Relaxed structures: In4AlP5

In In4AlP5, every In atom was replaced by Ga or Sb. Each began in the structure of In4AlP5, and the atoms and the lattice relaxed within its symmetry.

In4AlP5 (I-4m2), relaxed in PBEsol (VASP):
{"group": "I-4m2", "cell": {"a": 4.096, "c": 28.967}, "sites": [["Al", "2a", 0, 0, 0], ["In", "4e", 0, 0, 0.1985], ["In", "4e", 0, 0, 0.4046], ["P", "2d", 0, 0.5, 0.75], ["P", "4f", 0, 0.5, 0.1469], ["P", "4f", 0, 0.5, 0.5434]]}

Ga4AlP5 (I-4m2), relaxed in r2SCAN (VASP):
{"group": "I-4m2", "cell": {"a": 3.858, "c": 27.257}, "sites": [["Al", "2a", 0, 0, 0], ["Ga", "4e", 0, 0, 0.2001], ["Ga", "4e", 0, 0, 0.3997], ["P", "2d", 0, 0.5, 0.75], ["P", "4f", 0, 0.5, 0.1502], ["P", "4f", 0, 0.5, 0.5501]]}

Sb4AlP5 (I-4m2), unstable to distortion according to a learned potential, relaxed in PBEsol (VASP):
{"group": "I-4m2", "cell": {"a": 3.789, "c": 35.446}, "sites": [["Al", "2a", 0, 0, 0], ["P", "2d", 0, 0.5, 0.75], ["P", "4f", 0, 0.5, 0.1453], ["P", "4f", 0, 0.5, 0.539], ["Sb", "4e", 0, 0, 0.1977], ["Sb", "4e", 0, 0, 0.4094]]}

Sb4AlP5 (I-4m2), held on the lattice of In4AlP5, relaxed in r2SCAN (VASP):
{"group": "I-4m2", "cell": {"a": 4.11, "c": 29.083}, "sites": [["Al", "2a", 0, 0, 0], ["P", "2d", 0, 0.5, 0.75], ["P", "4f", 0, 0.5, 0.1373], ["P", "4f", 0, 0.5, 0.5349], ["Sb", "4e", 0, 0, 0.1946], ["Sb", "4e", 0, 0, 0.4143]]}

Sb4AlP5 (I-4m2), held on the lattice of In4AlP5, relaxed in PBEsol (VASP):
{"group": "I-4m2", "cell": {"a": 4.099, "c": 28.934}, "sites": [["Al", "2a", 0, 0, 0], ["P", "2d", 0, 0.5, 0.75], ["P", "4f", 0, 0.5, 0.1382], ["P", "4f", 0, 0.5, 0.535], ["Sb", "4e", 0, 0, 0.1947], ["Sb", "4e", 0, 0, 0.4141]]}
